Relaxed structures: ZrO2

Films of ZrO2 with (010) faces were cut to different thicknesses. Each has the bulk's composition, and bare surfaces. The in-plane lattice was held at the bulk's, and all atoms relaxed.

The (010) surface of ZrO2 (P21/c), 5.2 Å film, relaxed in PBE (GPAW):
12
Lattice="5.3606 0.0005 0 -0.8673 5.1017 0 0 0 17.7878" pbc="T T F"
O 1.691 0.579 6.835
Zr 3.456 1.408 6.821
O 4.894 2.73 7.53
O 2.402 2.791 7.733
O 4.346 0.269 8.096
Zr 0.836 1.508 8.508
Zr 3.658 3.595 9.28
O 0.147 4.833 9.691
O 2.091 2.311 10.055
O -0.401 2.372 10.258
Zr 1.037 3.694 10.967
O 2.803 4.523 10.953

The (010) surface of ZrO2 (P21/c), 7.9 Å film, relaxed in PBE (GPAW):
18
Lattice="5.3606 0.0005 0 -0.8673 5.1017 0 0 0 20.4101" pbc="T T F"
Zr 3.485 1.454 6.793
O 1.748 0.57 6.855
O -0.435 2.713 7.551
O 2.399 2.772 7.785
O 4.429 0.237 7.946
Zr 0.88 1.439 8.551
Zr 3.687 3.649 9.205
O 0.108 4.757 9.684
O 2.217 2.255 10.196
O 4.897 2.256 10.214
O 2.788 4.758 10.726
Zr 1.006 3.649 11.205
Zr 3.561 1.439 11.859
O 1.748 0.237 12.464
O -0.281 2.772 12.625
O 2.245 2.714 12.859
O 4.428 0.57 13.555
Zr 0.805 1.454 13.617

The (010) surface of ZrO2 (P21/c), 10.5 Å film, relaxed in PBE (GPAW):
24
Lattice="5.3606 0.0005 0 -0.8673 5.1017 0 0 0 23.0323" pbc="T T F"
Zr 3.463 1.435 6.79
O 1.736 0.542 6.883
O 4.901 2.694 7.572
O 2.371 2.762 7.763
O 4.415 0.223 7.935
Zr 0.864 1.434 8.568
Zr 3.647 3.633 9.19
O 0.054 4.755 9.701
O 2.169 2.275 10.191
O 4.868 2.269 10.262
O 2.719 4.764 10.642
Zr 0.947 3.701 11.256
Zr 3.546 1.401 11.777
O 1.774 0.338 12.39
O -0.374 2.833 12.77
O 2.324 2.827 12.842
O 4.44 0.347 13.332
Zr 0.846 1.469 13.842
Zr 3.63 3.668 14.464
O 0.078 4.879 15.097
O 2.122 2.34 15.27
O -0.407 2.408 15.461
O 2.757 4.561 16.15
Zr 1.031 3.668 16.242
